Computed properties of Ag2In2TeSe3 (C2)

Ag2In2TeSe3 was derived from AgAlTe2 (I-42d) by replacing 75% of the Te by Se in an ordered pattern, then replacing Al by In.

How was it computed?
We optimised the atoms and lattice with plane-wave HSE06 in our DFT code, keeping the symmetry. We then ran G0W0@r2SCAN (VASP) on the result. For comparison we relaxed it with r2SCAN (our DFT code).

Computing times, on virtual CPUs of a shared AMD EPYC server
Method | k-points | One run
HSE06 (our DFT code) | 6×6×6 | 1.8 min on 8 CPUs
HSE06 (VASP) | 3×3×3 | not given
r2SCAN (our DFT code) | 6×6×6 | 3 min on 1 CPU
rSCAN (VASP) | 6×6×6 | not given
TASK (VASP) | 6×6×6 | not given
HSE12s (our DFT code) | 4×4×4 | 2 min on 2 CPUs
G0W0@r2SCAN (VASP) | 3×3×3 | not given
evGW0@r2SCAN (VASP) | 2×2×2 | not given
One run is the wall time to compute the 8-atom cell from scratch, at fixed geometry with those k-points, plus any analysis of its bands, orbitals and charges, which differs between methods. Semilocal runs correct the energies, forces and stresses of HSE06 (VASP) for a coarse k-mesh, and a single run's time leaves them out.

The G0W0@r2SCAN gap is rough, as its basis and k-mesh aren't fully converged. Spin-orbit coupling is left out of the properties listed below, though the crystal holds Te.

Where are the atoms?
{"space_group": "C2 (No. 5)", "abc_angstrom": [13.574, 6.229, 6.295], "angles": [90, 116.82, 90], "sites": [["In", "4c", 0.3722, 0.1341, 0.114], ["Ag", "4c", 0.1314, 0.1148, 0.3689], ["Se", "4c", 0.2503, 0.3791, 0.2376], ["Se", "2a", 0, 0.8704, 0], ["Te", "2b", 0, 0.3735, 0.5]]}

What does the calculation predict?
Method | Band gap (eV) | Formation energy (eV/atom) | Volume per atom (Å³) | Harmonic-mean electron mass (m_e)
HSE06 | 0.94 | −0.510 | 29.69 | n/a
G0W0@r2SCAN | 0.83 | n/a | n/a | n/a
r2SCAN | 0.42 | −0.489 | 29.50 | 0.061

In HSE06 the gap is direct; the valence edge is mainly Se p, Ag d and Te p; the conduction edge is mainly In s, Se s and Ag s. The self-consistent evGW0@r2SCAN in the program VASP gives a band gap of 0.75 eV. The machine-learned potential PET-OMAD-S+D3(BJ) disagrees on the formation energy, giving −0.232 eV/atom. Local-orbital WC in the program GPAW disagrees on the band gap, giving 0.00 eV.

What is known of its stability?
At 0 K, PBEsol in our DFT code finds no imaginary vibration at the zone centre.